Relaxed structures: YIn3

Films of YIn3 with (111) faces were cut to different thicknesses. Each has the bulk's composition, and bare surfaces. The in-plane lattice was held at the bulk's, and all atoms relaxed.

YIn3 (Pm-3m), relaxed in PBEsol (GPAW):
{"group": "Pm-3m", "cell": {"a": 4.553}, "sites": [["In", "3c", 0, 0.5, 0.5], ["Y", "1a", 0, 0, 0]]}

The (111) surface of YIn3 (Pm-3m), 5.3 Å film, relaxed in PBEsol (GPAW):
8
Lattice="6.4394 0 0 -3.2197 5.5767 0 0 0 15.637" pbc="T T F"
In 0 1.721 6.388
In -1.729 4.716 6.388
In 1.729 4.716 6.388
Y 3.22 1.859 6.908
Y 0 3.718 8.729
In 1.491 0.861 9.249
In 4.949 0.861 9.249
In 3.22 3.855 9.249

The (111) surface of YIn3 (Pm-3m), 7.9 Å film, relaxed in PBEsol (GPAW):
12
Lattice="6.4394 0 0 -3.2197 5.5767 0 0 0 18.274" pbc="T T F"
In 0 1.819 6.376
In -1.644 4.667 6.376
In 1.644 4.667 6.376
Y 3.22 1.859 6.605
In 1.61 0.929 9.137
In 4.83 0.929 9.137
Y 0 3.718 9.137
In 3.22 3.718 9.137
Y 0 0 11.669
In 3.22 0.04 11.898
In 1.644 2.768 11.898
In 4.795 2.768 11.898

The (111) surface of YIn3 (Pm-3m), 10.5 Å film, relaxed in PBEsol (GPAW):
16
Lattice="6.4394 0 0 -3.2197 5.5767 0 0 0 20.9109" pbc="T T F"
In 0 1.837 6.342
In -1.629 4.658 6.342
In 1.629 4.658 6.342
Y 3.22 1.859 6.583
In 1.589 0.917 9.094
In 4.851 0.917 9.094
In 3.22 3.742 9.094
Y 0 3.718 9.199
Y 0 0 11.712
In -1.589 2.801 11.817
In 1.589 2.801 11.817
In 0 5.552 11.817
Y 3.22 1.859 14.328
In 0 1.881 14.569
In -1.591 4.636 14.569
In 1.591 4.636 14.569
